Relaxed structures: CrMn2Si

Films of CrMn2Si with (110) faces were cut to different thicknesses. Each has the bulk's composition, and bare surfaces. Indices refer to the conventional cell of the ordered crystal (P4/mmm). The in-plane lattice was held at the bulk's, and all atoms relaxed.

The (110) surface of CrMn2Si (P4/mmm), 3.9 Å film, spin-polarized, relaxed in PBEsol (doubtful):
8
Lattice="5.4864 0 0 0 3.9368 0 0 0 14.968" pbc="T T F"
Si 2.743 0 6.166
Cr 0 0 6.482
Mn 1.404 1.968 6.631
Mn 4.082 1.968 6.631
Mn 1.404 0 8.337
Mn 4.082 0 8.337
Cr 0 1.968 8.486
Si 2.743 1.968 8.802

The (110) surface of CrMn2Si (P4/mmm), 3.9 Å film, spin-polarized, relaxed in r2SCAN (doubtful):
8
Lattice="5.4885 0 0 0 3.9512 0 0 0 14.968" pbc="T T F"
Si 2.744 0 5.978
Cr 0 0 6.265
Mn 1.458 1.976 6.559
Mn 4.03 1.976 6.559
Mn 1.458 0 8.408
Mn 4.03 0 8.408
Cr 0 1.976 8.703
Si 2.744 1.976 8.99

The (110) surface of CrMn2Si (P4/mmm), 5.9 Å film, spin-polarized, relaxed in PBEsol (doubtful):
12
Lattice="5.4864 0 0 0 3.9368 0 0 0 16.9359" pbc="T T F"
Si 2.743 0 6.254
Cr 0 0 6.489
Mn 1.383 1.968 6.562
Mn 4.103 1.968 6.562
Mn 1.37 0 8.468
Mn 4.116 0 8.468
Cr 0 1.968 8.468
Si 2.743 1.968 8.468
Cr 0 0 10.447
Mn 1.383 1.968 10.374
Mn 4.103 1.968 10.374
Si 2.743 0 10.682

The (110) surface of CrMn2Si (P4/mmm), 7.9 Å film, spin-polarized, relaxed in PBEsol (doubtful):
16
Lattice="5.4864 0 0 0 3.9368 0 0 0 18.9039" pbc="T T F"
Si 2.743 0 6.271
Cr 0 0 6.471
Mn 1.397 1.968 6.581
Mn 4.089 1.968 6.581
Mn 1.364 0 8.425
Mn 4.122 0 8.425
Cr 0 1.968 8.454
Si 2.743 1.968 8.538
Cr 0 0 10.45
Si 2.743 0 10.366
Mn 1.364 1.968 10.479
Mn 4.122 1.968 10.479
Mn 1.397 0 12.323
Mn 4.089 0 12.323
Cr 0 1.968 12.433
Si 2.743 1.968 12.632
